Relaxed structures: In3PAs2

Films of In3PAs2 with (100) faces were cut to different thicknesses. Each has the bulk's composition, and bare surfaces. Indices refer to the conventional cell of the ordered crystal (I-4m2). On the cubic axes of the simpler crystal in which P and As aren't told apart, (100) is of the type {110}. The in-plane lattice was held at the bulk's, and all atoms relaxed.

The (100) surface of In3PAs2 (I-4m2), 4.3 Å film, relaxed in PBEsol (VASP):
12
Lattice="4.2605 0 0 0 18.0334 0 0 0 15.1284" pbc="T T F"
As 1.066 4.476 5.961
As 1.066 16.067 5.97
P 1.066 10.249 6.844
In 3.196 3.28 6.886
In 3.196 15.159 7.188
In 1.066 0.186 7.404
In 3.196 9.203 7.724
In 1.066 6.143 7.94
In 1.066 12.296 8.243
P 3.196 1.232 8.284
As 3.196 7.051 9.158
As 3.196 13.492 9.167
